Relaxed structures: Ba2ScNbO6

In Ba2ScNbO6, every O atom was replaced by S or Se. Each began in the structure of Ba2ScNbO6, and the atoms and the lattice relaxed within its symmetry.

Ba2ScNbS6 (Fm-3m), unstable to distortion according to a learned potential, relaxed in r2SCAN (VASP):
{"group": "Fm-3m", "cell": {"a": 9.892}, "sites": [["Ba", "8c", 0.25, 0.25, 0.25], ["Nb", "4b", 0, 0, 0.5], ["S", "24e", 0, 0, 0.2545], ["Sc", "4a", 0, 0, 0]]}

Ba2ScNbS6 (Fm-3m), unstable to distortion according to a learned potential, relaxed in PBEsol (ABINIT):
{"group": "Fm-3m", "cell": {"a": 9.779}, "sites": [["Ba", "8c", 0.25, 0.25, 0.25], ["Nb", "4b", 0, 0, 0.5], ["S", "24e", 0, 0, 0.2536], ["Sc", "4a", 0, 0, 0]]}

Ba2ScNbS6 (Fm-3m), unstable to distortion according to a learned potential, relaxed in PBE (SIESTA):
{"group": "Fm-3m", "cell": {"a": 9.927}, "sites": [["Ba", "8c", 0.25, 0.25, 0.25], ["Nb", "4b", 0, 0, 0.5], ["S", "24e", 0, 0, 0.254], ["Sc", "4a", 0, 0, 0]]}

Ba2ScNbSe6 (Fm-3m), unstable to distortion according to a learned potential, relaxed in PBEsol (ABINIT):
{"group": "Fm-3m", "cell": {"a": 10.219}, "sites": [["Ba", "8c", 0.25, 0.25, 0.25], ["Nb", "4b", 0, 0, 0.5], ["Sc", "4a", 0, 0, 0], ["Se", "24e", 0, 0, 0.2526]]}

Ba2ScNbSe6 (Fm-3m), unstable to distortion according to a learned potential, relaxed in PBE (Quantum ESPRESSO):
{"group": "Fm-3m", "cell": {"a": 10.374}, "sites": [["Ba", "8c", 0.25, 0.25, 0.25], ["Nb", "4b", 0, 0, 0.5], ["Sc", "4a", 0, 0, 0], ["Se", "24e", 0, 0, 0.2532]]}
